Crystal record: Li6SbPTe8 (Amm2)

This crystal was derived from Na6SbPTe8 (Amm2; itself made from Na3PSe4 by substitution) by replacing Na by Li.

Method
The geometry is from r2SCAN (VASP, 520 eV cutoff) under symmetry constraints. Single-point runs followed with the hybrid HSE06 (VASP). Values from PBE (VASP) follow a separate relaxation.

Computing times, on virtual CPUs of a shared server
Method | k-points | One run
r2SCAN (VASP) | 2×4×4 | not given
r2SCAN (GPAW) | 2×4×4 | 6.2 min on 8 CPUs
PBE (VASP) | 2×4×4 | not given
HSE06 (VASP) | 1×2×2 | not given
One run is the wall time to compute the 16-atom cell from scratch, at fixed geometry with those k-points, plus any analysis of its bands, orbitals and charges, which differs between methods.

An atom moved by 0.9 Å as the cell relaxed, so its bonds may not be those that it was built with. The cell's proportions changed by 24% as it relaxed. A machine-learned potential finds that this structure, once disturbed, distorts and gains at least 34 meV per atom. Spin-orbit coupling is left out of the properties listed below, though the crystal holds Te. The formation energy's elemental references include orthorhombic P.

Structure
The crystal is orthorhombic (Amm2). Its primitive cell in POSCAR format:
Li6SbPTe8
1.0
11.2763 0 0
0 6.0444 3.4626
0 -6.0444 3.4626
Li P Sb Te
6 1 1 8
Direct
0 0.5398 0.5398
0.2667 0.1703 0.8264
0.2667 0.8264 0.1703
0.5 0.9706 0.9706
0.7333 0.8264 0.1703
0.7333 0.1703 0.8264
0 0.0156 0.0156
0.5 0.4756 0.4756
0.1716 0.2366 0.2366
0 0.6494 0.9905
0 0.9905 0.6494
0.3065 0.716 0.716
0.6935 0.716 0.716
0.5 0.0482 0.4117
0.5 0.4117 0.0482
0.8284 0.2366 0.2366

Properties
Property | r2SCAN | HSE06 | PBE
Band gap (eV) | 0.00 | 0.38 | 0.00
Formation energy (eV/atom) | −0.556 | n/a | −0.452
Volume per atom (Å³) | 29.50 | n/a | 29.27

It has no band gap in r2SCAN.

Stability
At 0 K, the machine-learned potential PET-OMat-S finds a vibration that is very soft or unstable.